LiMgC12 (P6/mmm)

The starting structure is that of LiC6 (P6/mmm), with half of the Li replaced by Mg in one ordered arrangement.

How was it computed?
We optimised the atoms and lattice with plane-wave PBE, keeping the symmetry. For comparison we relaxed it with the machine-learned potential PET-MAD-S 1.6 and r2SCAN.

Computing times, on virtual CPUs of a shared Intel Xeon (Granite Rapids) server
Method | k-points | One run
PBE | 8×8×4 | 38 s on 1 CPU
r2SCAN | 8×8×4 | 27 s on 1 CPU
PET-MAD-S 1.6 | n/a | under 1 s on 1 CPU
One run is the wall time to compute the 14-atom cell from scratch, at fixed geometry with those k-points, plus any analysis of its bands, orbitals and charges, which differs between methods.

The density of states is a broadened average over interpolated bands, and can be 20% or more from the value at the Fermi level itself. The formation energy's elemental references include diamond-cubic C.

Where are the atoms?
The crystal is hexagonal (P6/mmm). Its primitive cell in extended XYZ format, in Å:
14
Lattice="4.3524 0 0 -2.1762 3.7693 0 0 0 7.4921" pbc="T T T"
Li 0 0 3.746
C -0.728 1.261 1.872
C 1.448 2.509 1.872
C 1.456 0 1.872
C -1.448 2.509 1.872
C 0.728 1.261 1.872
C 2.897 0 1.872
C -0.728 1.261 5.62
C 1.448 2.509 5.62
C 1.456 0 5.62
C -1.448 2.509 5.62
C 0.728 1.261 5.62
C 2.897 0 5.62
Mg 0 0 0

What does the calculation predict?
Property | PBE | PET-MAD-S 1.6 | r2SCAN
Formation energy (eV/atom) | 0.012 | 0.018 | 0.009
Volume per atom (Å³) | 8.78 | 8.56 | 8.58
Bulk modulus (GPa) | 159 | 141 | 171
Density of states within 0.4 eV of E_F (states/eV per atom) | 0.16 | n/a | 0.15
Shear modulus (GPa) | 112 | 93 | 124
Highest phonon at Γ (cm⁻¹) | 1441 | 1276 | 1465

It has no band gap in PBE, and the states at the Fermi level are mainly C p. The tight-binding model GFN1-xTB has no result, as it relaxes the parent to another structure.

What is known of its stability?
At 0 K, PBE finds no imaginary vibration at the zone centre.